Relaxed structures: MgAu

In MgAu, every Au atom was replaced by Pd or Ag. Each began in the structure of MgAu, and the atoms and the lattice relaxed within its symmetry.

MgAu (Pm-3m), relaxed in optB88-vdW (VASP):
{"group": "Pm-3m", "cell": {"a": 3.291}, "sites": [["Au", "1a", 0, 0, 0], ["Mg", "1b", 0.5, 0.5, 0.5]]}

MgPd (Pm-3m), relaxed in optB88-vdW (VASP):
{"group": "Pm-3m", "cell": {"a": 3.169}, "sites": [["Mg", "1b", 0.5, 0.5, 0.5], ["Pd", "1a", 0, 0, 0]]}

MgPd (Pm-3m), held on the lattice of MgAu, relaxed in optB88-vdW (VASP):
{"group": "Pm-3m", "cell": {"a": 3.291}, "sites": [["Mg", "1b", 0.5, 0.5, 0.5], ["Pd", "1a", 0, 0, 0]]}

MgPd (Pm-3m), held on the lattice of MgAu, relaxed in r2SCAN (our DFT code):
{"group": "Pm-3m", "cell": {"a": 3.272}, "sites": [["Mg", "1b", 0.5, 0.5, 0.5], ["Pd", "1a", 0, 0, 0]]}
